Relaxed structures: SrGa2Si2

Films of SrGa2Si2 with (11-20) faces were cut to different thicknesses. Each has the bulk's composition, and bare surfaces. Indices refer to the conventional cell of the ordered crystal (P-3m1). The in-plane lattice was held at the bulk's, and all atoms relaxed.

SrGa2Si2 (P-3m1), relaxed in PBEsol (GPAW):
{"group": "P-3m1", "cell": {"a": 4.181, "c": 7.328}, "sites": [["Ga", "2d", "1/3", "2/3", 0.3627], ["Si", "2d", "1/3", "2/3", 0.7243], ["Sr", "1a", 0, 0, 0]]}

The (11-20) surface of SrGa2Si2 (P-3m1), 4.2 Å film, relaxed in r2SCAN (VASP):
10
Lattice="7.4205 0 0 0 7.2287 0 0 0 15.0926" pbc="T T F"
Si 2.091 1.156 6.343
Si 5.329 6.072 6.343
Sr 0 3.614 6.67
Ga 4.55 1.109 6.807
Ga 2.871 6.119 6.807
Ga 2.871 2.505 8.285
Ga 4.55 4.724 8.285
Sr 0 0 8.423
Si 5.329 2.458 8.749
Si 2.091 4.771 8.749

The (11-20) surface of SrGa2Si2 (P-3m1), 4.2 Å film, relaxed in PBEsol (GPAW):
10
Lattice="7.325 0 0 0 7.2426 0 0 0 15.0926" pbc="T T F"
Si 2.035 1.169 6.317
Si 5.29 6.073 6.317
Sr 0 3.621 6.706
Ga 4.515 1.123 6.789
Ga 2.81 6.12 6.789
Ga 2.81 2.499 8.303
Ga 4.515 4.744 8.303
Sr 0 0 8.387
Si 5.29 2.452 8.776
Si 2.035 4.79 8.776

The (11-20) surface of SrGa2Si2 (P-3m1), 6.3 Å film, relaxed in r2SCAN (VASP):
15
Lattice="7.4205 0 0 0 7.2287 0 0 0 17.1851" pbc="T T F"
Si 2.183 1.246 6.336
Si 5.237 5.983 6.336
Sr 0 3.614 6.389
Ga 4.555 1.082 6.786
Ga 2.866 6.146 6.786
Sr 0 0 8.593
Ga 2.611 2.247 8.593
Si 5.417 2.555 8.593
Si 2.003 4.674 8.593
Ga 4.81 4.982 8.593
Ga 4.555 1.082 10.399
Ga 2.866 6.146 10.399
Si 2.183 1.246 10.849
Sr 0 3.614 10.796
Si 5.237 5.983 10.849

The (11-20) surface of SrGa2Si2 (P-3m1), 6.3 Å film, relaxed in PBEsol (GPAW):
15
Lattice="7.325 0 0 0 7.2426 0 0 0 17.1851" pbc="T T F"
Si 2.112 1.249 6.313
Si 5.213 5.993 6.313
Sr 0 3.621 6.412
Ga 4.519 1.09 6.765
Ga 2.806 6.153 6.765
Sr 0 0 8.593
Ga 2.579 2.216 8.593
Si 5.356 2.576 8.593
Si 1.969 4.666 8.593
Ga 4.746 5.027 8.593
Ga 4.519 1.09 10.42
Ga 2.806 6.153 10.42
Sr 0 3.621 10.773
Si 2.112 1.249 10.872
Si 5.213 5.993 10.872

The (11-20) surface of SrGa2Si2 (P-3m1), 8.4 Å film, relaxed in r2SCAN (VASP):
20
Lattice="7.4205 0 0 0 7.2287 0 0 0 19.2777" pbc="T T F"
Si 2.185 1.243 6.36
Si 5.235 5.986 6.36
Sr 0 3.614 6.49
Ga 4.548 1.084 6.78
Ga 2.872 6.145 6.78
Sr 0 0 8.421
Ga 2.686 2.345 8.59
Si 5.382 2.489 8.617
Si 2.038 4.739 8.617
Ga 4.735 4.883 8.59
Si 2.038 1.125 10.661
Ga 4.735 1.269 10.688
Ga 2.686 5.96 10.688
Si 5.382 6.104 10.661
Sr 0 3.614 10.856
Ga 2.872 2.531 12.498
Ga 4.548 4.698 12.498
Sr 0 0 12.788
Si 5.235 2.371 12.918
Si 2.185 4.857 12.918

The (11-20) surface of SrGa2Si2 (P-3m1), 8.4 Å film, relaxed in PBEsol (GPAW):
20
Lattice="7.325 0 0 0 7.2426 0 0 0 19.2777" pbc="T T F"
Si 2.121 1.252 6.339
Si 5.204 5.991 6.339
Sr 0 3.621 6.52
Ga 4.516 1.092 6.751
Ga 2.809 6.15 6.751
Sr 0 0 8.422
Ga 2.657 2.339 8.581
Si 5.345 2.498 8.62
Si 1.98 4.744 8.62
Ga 4.668 4.903 8.581
Si 1.98 1.123 10.657
Ga 4.668 1.282 10.697
Ga 2.657 5.961 10.697
Si 5.345 6.119 10.657
Sr 0 3.621 10.856
Ga 2.809 2.529 12.527
Ga 4.516 4.714 12.527
Sr 0 0 12.758
Si 5.204 2.37 12.938
Si 2.121 4.873 12.938
